Relaxed structures: Ba2Ag3GaAl4

The amount of Mg in Ba2Ag3GaAl4 was varied, by putting it in place of one Ag atom (4-fold site) in cells of 40 and 20 atoms. In each cell the atoms and the lattice relaxed.

Ba2Ag3GaAl4 (P-4m2), relaxed in BEEF-vdW (VASP):
{"group": "P-4m2", "cell": {"a": 4.639, "c": 11.257}, "sites": [["Ag", "1a", 0, 0, 0], ["Ag", "2g", 0, 0.5, 0.6287], ["Al", "1c", 0.5, 0.5, 0.5], ["Al", "1d", 0, 0, 0.5], ["Al", "2g", 0, 0.5, 0.874], ["Ba", "2g", 0, 0.5, 0.2474], ["Ga", "1b", 0.5, 0.5, 0]]}

Ba2Ag3GaAl4 (P-4m2), relaxed in PBEsol+SOC (our DFT code):
{"group": "P-4m2", "cell": {"a": 4.55, "c": 10.921}, "sites": [["Ag", "1a", 0, 0, 0], ["Ag", "2g", 0, 0.5, 0.6263], ["Al", "1c", 0.5, 0.5, 0.5], ["Al", "1d", 0, 0, 0.5], ["Al", "2g", 0, 0.5, 0.8718], ["Ba", "2g", 0, 0.5, 0.2474], ["Ga", "1b", 0.5, 0.5, 0]]}

Ba2Ag3GaAl4 (P-4m2), relaxed in r2SCAN+SOC (our DFT code):
{"group": "P-4m2", "cell": {"a": 4.584, "c": 11.16}, "sites": [["Ag", "1a", 0, 0, 0], ["Ag", "2g", 0, 0.5, 0.6262], ["Al", "1c", 0.5, 0.5, 0.5], ["Al", "1d", 0, 0, 0.5], ["Al", "2g", 0, 0.5, 0.8748], ["Ba", "2g", 0, 0.5, 0.2472], ["Ga", "1b", 0.5, 0.5, 0]]}

Mg substituting for Ag (4-fold site) in Ba2Ag3GaAl4 (P-4m2), 8.33% Mg, relaxed in r2SCAN (our DFT code):
{"group": "I-4m2", "cell": {"a": 9.137, "c": 22.66}, "sites": [["Ag", "2b", 0, 0, 0.5], ["Ag", "4f", 0, 0.5, 0.5015], ["Ag", "8i", 0, 0.2504, 0.8119], ["Ag", "8i", 0, 0.2507, 0.3137], ["Al", "2c", 0, 0.5, 0.25], ["Al", "2d", 0, 0.5, 0.75], ["Al", "4e", 0, 0, 0.2502], ["Al", "8h", 0.2489, 0.2511, 0.25], ["Al", "8i", 0, 0.2519, 0.4394], ["Al", "8i", 0, 0.261, 0.9324], ["Ba", "8i", 0, 0.245, 0.6246], ["Ba", "8i", 0, 0.2515, 0.1247], ["Ga", "8g", 0.2441, 0.2441, 0], ["Mg", "2a", 0, 0, 0]]}

Mg substituting for Ag (4-fold site) in Ba2Ag3GaAl4 (P-4m2), 8.33% Mg, relaxed in PBEsol (VASP):
{"group": "I-4m2", "cell": {"a": 9.068, "c": 22.198}, "sites": [["Ag", "2b", 0, 0, 0.5], ["Ag", "4f", 0, 0.5, 0.5009], ["Ag", "8i", 0, 0.2502, 0.8118], ["Ag", "8i", 0, 0.251, 0.3144], ["Al", "2c", 0, 0.5, 0.25], ["Al", "2d", 0, 0.5, 0.75], ["Al", "4e", 0, 0, 0.2503], ["Al", "8h", 0.2483, 0.2517, 0.25], ["Al", "8i", 0, 0.252, 0.4377], ["Al", "8i", 0, 0.2631, 0.9312], ["Ba", "8i", 0, 0.2448, 0.6247], ["Ba", "8i", 0, 0.2507, 0.1247], ["Ga", "8g", 0.245, 0.245, 0], ["Mg", "2a", 0, 0, 0]]}

Mg substituting for Ag (4-fold site) in Ba2Ag3GaAl4 (P-4m2), 8.33% Mg, relaxed in BEEF-vdW (VASP):
{"group": "I-4m2", "cell": {"a": 9.229, "c": 22.872}, "sites": [["Ag", "2b", 0, 0, 0.5], ["Ag", "4f", 0, 0.5, 0.5013], ["Ag", "8i", 0, 0.2503, 0.8131], ["Ag", "8i", 0, 0.2508, 0.3155], ["Al", "2c", 0, 0.5, 0.25], ["Al", "2d", 0, 0.5, 0.75], ["Al", "4e", 0, 0, 0.2504], ["Al", "8h", 0.2484, 0.2516, 0.25], ["Al", "8i", 0, 0.2516, 0.4386], ["Al", "8i", 0, 0.2582, 0.9325], ["Ba", "8i", 0, 0.2464, 0.6244], ["Ba", "8i", 0, 0.2507, 0.1246], ["Ga", "8g", 0.2445, 0.2445, 0], ["Mg", "2a", 0, 0, 0]]}

Mg substituting for Ag (4-fold site) in Ba2Ag3GaAl4 (P-4m2), 8.33% Mg, relaxed in PBEsol+SOC (our DFT code):
{"group": "I-4m2", "cell": {"a": 9.069, "c": 22.167}, "sites": [["Ag", "2b", 0, 0, 0.5], ["Ag", "4f", 0, 0.5, 0.5008], ["Ag", "8i", 0, 0.2502, 0.8117], ["Ag", "8i", 0, 0.251, 0.3143], ["Al", "2c", 0, 0.5, 0.25], ["Al", "2d", 0, 0.5, 0.75], ["Al", "4e", 0, 0, 0.2504], ["Al", "8h", 0.2484, 0.2516, 0.25], ["Al", "8i", 0, 0.252, 0.4375], ["Al", "8i", 0, 0.2632, 0.9311], ["Ba", "8i", 0, 0.2449, 0.6248], ["Ba", "8i", 0, 0.2507, 0.1248], ["Ga", "8g", 0.245, 0.245, 0], ["Mg", "2a", 0, 0, 0]]}

Mg substituting for Ag (4-fold site) in Ba2Ag3GaAl4 (P-4m2), 8.33% Mg, relaxed in r2SCAN+SOC (our DFT code):
{"group": "I-4m2", "cell": {"a": 9.128, "c": 22.674}, "sites": [["Ag", "2b", 0, 0, 0.5], ["Ag", "4f", 0, 0.5, 0.5016], ["Ag", "8i", 0, 0.2504, 0.8121], ["Ag", "8i", 0, 0.2508, 0.3138], ["Al", "2c", 0, 0.5, 0.25], ["Al", "2d", 0, 0.5, 0.75], ["Al", "4e", 0, 0, 0.2501], ["Al", "8h", 0.249, 0.251, 0.25], ["Al", "8i", 0, 0.2519, 0.4394], ["Al", "8i", 0, 0.2611, 0.9322], ["Ba", "8i", 0, 0.2449, 0.6246], ["Ba", "8i", 0, 0.2515, 0.1247], ["Ga", "8g", 0.2441, 0.2441, 0], ["Mg", "2a", 0, 0, 0]]}

Mg substituting for Ag (4-fold site) in Ba2Ag3GaAl4 (P-4m2), 8.33% Mg, relaxed in HSE06 (our DFT code):
{"group": "I-4m2", "cell": {"a": 9.125, "c": 22.883}, "sites": [["Ag", "2b", 0, 0, 0.5], ["Ag", "4f", 0, 0.5, 0.5013], ["Ag", "8i", 0, 0.2502, 0.8124], ["Ag", "8i", 0, 0.2509, 0.3142], ["Al", "2c", 0, 0.5, 0.25], ["Al", "2d", 0, 0.5, 0.75], ["Al", "4e", 0, 0, 0.2504], ["Al", "8h", 0.2488, 0.2512, 0.25], ["Al", "8i", 0, 0.2517, 0.4385], ["Al", "8i", 0, 0.2611, 0.932], ["Ba", "8i", 0, 0.2455, 0.6249], ["Ba", "8i", 0, 0.251, 0.1248], ["Ga", "8g", 0.2449, 0.2449, 0], ["Mg", "2a", 0, 0, 0]]}

Mg substituting for Ag (4-fold site) in Ba2Ag3GaAl4 (P-4m2), 16.7% Mg, relaxed in r2SCAN (our DFT code):
{"group": "I-42m", "cell": {"a": 6.462, "c": 22.771}, "sites": [["Ag", "2b", 0, 0, 0.5], ["Ag", "8i", 0.2491, 0.2491, 0.3125], ["Al", "4d", 0, 0.5, 0.25], ["Al", "4e", 0, 0, 0.2503], ["Al", "8i", 0.2377, 0.2377, 0.4338], ["Ba", "8i", 0.247, 0.247, 0.1255], ["Ga", "4c", 0, 0.5, 0], ["Mg", "2a", 0, 0, 0]]}

Mg substituting for Ag (4-fold site) in Ba2Ag3GaAl4 (P-4m2), 16.7% Mg, relaxed in PBEsol (VASP):
{"group": "I-42m", "cell": {"a": 6.409, "c": 22.37}, "sites": [["Ag", "2b", 0, 0, 0.5], ["Ag", "8i", 0.2493, 0.2493, 0.3125], ["Al", "4d", 0, 0.5, 0.25], ["Al", "4e", 0, 0, 0.2506], ["Al", "8i", 0.2359, 0.2359, 0.4323], ["Ba", "8i", 0.2464, 0.2464, 0.1258], ["Ga", "4c", 0, 0.5, 0], ["Mg", "2a", 0, 0, 0]]}

Mg substituting for Ag (4-fold site) in Ba2Ag3GaAl4 (P-4m2), 16.7% Mg, relaxed in BEEF-vdW (VASP):
{"group": "I-42m", "cell": {"a": 6.518, "c": 23.032}, "sites": [["Ag", "2b", 0, 0, 0.5], ["Ag", "8i", 0.249, 0.249, 0.3139], ["Al", "4d", 0, 0.5, 0.25], ["Al", "4e", 0, 0, 0.2501], ["Al", "8i", 0.2408, 0.2408, 0.4338], ["Ba", "8i", 0.2476, 0.2476, 0.1252], ["Ga", "4c", 0, 0.5, 0], ["Mg", "2a", 0, 0, 0]]}

Mg substituting for Ag (4-fold site) in Ba2Ag3GaAl4 (P-4m2), 16.7% Mg, relaxed in PBEsol+SOC (our DFT code):
{"group": "I-42m", "cell": {"a": 6.408, "c": 22.356}, "sites": [["Ag", "2b", 0, 0, 0.5], ["Ag", "8i", 0.2493, 0.2493, 0.3125], ["Al", "4d", 0, 0.5, 0.25], ["Al", "4e", 0, 0, 0.2506], ["Al", "8i", 0.2357, 0.2357, 0.4322], ["Ba", "8i", 0.2463, 0.2463, 0.1259], ["Ga", "4c", 0, 0.5, 0], ["Mg", "2a", 0, 0, 0]]}

Mg substituting for Ag (4-fold site) in Ba2Ag3GaAl4 (P-4m2), 16.7% Mg, relaxed in r2SCAN+SOC (our DFT code):
{"group": "I-42m", "cell": {"a": 6.46, "c": 22.768}, "sites": [["Ag", "2b", 0, 0, 0.5], ["Ag", "8i", 0.2491, 0.2491, 0.3125], ["Al", "4d", 0, 0.5, 0.25], ["Al", "4e", 0, 0, 0.2503], ["Al", "8i", 0.2376, 0.2376, 0.4338], ["Ba", "8i", 0.247, 0.247, 0.1255], ["Ga", "4c", 0, 0.5, 0], ["Mg", "2a", 0, 0, 0]]}

Mg substituting for Ag (4-fold site) in Ba2Ag3GaAl4 (P-4m2), 16.7% Mg, relaxed in HSE06 (our DFT code):
{"group": "I-42m", "cell": {"a": 6.47, "c": 22.877}, "sites": [["Ag", "2b", 0, 0, 0.5], ["Ag", "8i", 0.2492, 0.2492, 0.3128], ["Al", "4d", 0, 0.5, 0.25], ["Al", "4e", 0, 0, 0.2503], ["Al", "8i", 0.238, 0.238, 0.4334], ["Ba", "8i", 0.2472, 0.2472, 0.1253], ["Ga", "4c", 0, 0.5, 0], ["Mg", "2a", 0, 0, 0]]}
